Relaxed structures: Cu2ZnGeTe4

In Cu2ZnGeTe4, one Zn atom in 4 was replaced by Co or As. All runs used one cell of 32 atoms, in which the atoms and the lattice relaxed.

Co substituting for Zn in Cu2ZnGeTe4 (I-42m), 1 in 4, spin-polarized, relaxed in r2SCAN (VASP):
{"group": "I-4m2", "cell": {"a": 8.51, "c": 23.865}, "sites": [["Co", "2a", 0, 0, 0], ["Cu", "16j", 0.2481, 0.2491, 0.1244], ["Ge", "4e", 0, 0, 0.251], ["Ge", "4f", 0, 0.5, 0.0007], ["Te", "8i", 0, 0.2443, 0.0645], ["Te", "8i", 0, 0.2477, 0.8159], ["Te", "8i", 0, 0.2502, 0.3172], ["Te", "8i", 0, 0.2523, 0.5662], ["Zn", "2b", 0, 0, 0.5], ["Zn", "2c", 0, 0.5, 0.25], ["Zn", "2d", 0, 0.5, 0.75]]}

Co substituting for Zn in Cu2ZnGeTe4 (I-42m), 1 in 4, spin-polarized, relaxed in PBEsol (VASP) (doubtful):
{"group": "I-4m2", "cell": {"a": 8.422, "c": 23.704}, "sites": [["Co", "2a", 0, 0, 0], ["Cu", "16j", 0.2463, 0.2478, 0.1238], ["Ge", "4e", 0, 0, 0.2522], ["Ge", "4f", 0, 0.5, 0.003], ["Te", "8i", 0, 0.2296, 0.0628], ["Te", "8i", 0, 0.2491, 0.8162], ["Te", "8i", 0, 0.2524, 0.5661], ["Te", "8i", 0, 0.2547, 0.3189], ["Zn", "2b", 0, 0, 0.5], ["Zn", "2c", 0, 0.5, 0.25], ["Zn", "2d", 0, 0.5, 0.75]]}

As substituting for Zn in Cu2ZnGeTe4 (I-42m), 1 in 4, relaxed in r2SCAN (VASP):
{"group": "I-4m2", "cell": {"a": 8.619, "c": 23.886}, "sites": [["As", "2a", 0, 0, 0], ["Cu", "16j", 0.247, 0.2501, 0.6263], ["Ge", "4e", 0, 0, 0.2504], ["Ge", "4f", 0, 0.5, 0.5006], ["Te", "8i", 0, 0.2488, 0.816], ["Te", "8i", 0, 0.2502, 0.5665], ["Te", "8i", 0, 0.2508, 0.3163], ["Te", "8i", 0, 0.2621, 0.0702], ["Zn", "2b", 0, 0, 0.5], ["Zn", "2c", 0, 0.5, 0.25], ["Zn", "2d", 0, 0.5, 0.75]]}

As substituting for Zn in Cu2ZnGeTe4 (I-42m), 1 in 4, relaxed in PBEsol (VASP):
{"group": "I-4m2", "cell": {"a": 8.56, "c": 23.683}, "sites": [["As", "2a", 0, 0, 0], ["Cu", "16j", 0.2464, 0.2501, 0.6264], ["Ge", "4e", 0, 0, 0.2505], ["Ge", "4f", 0, 0.5, 0.5008], ["Te", "8i", 0, 0.2484, 0.5671], ["Te", "8i", 0, 0.2501, 0.8165], ["Te", "8i", 0, 0.2524, 0.3168], ["Te", "8i", 0, 0.2616, 0.0713], ["Zn", "2b", 0, 0, 0.5], ["Zn", "2c", 0, 0.5, 0.25], ["Zn", "2d", 0, 0.5, 0.75]]}
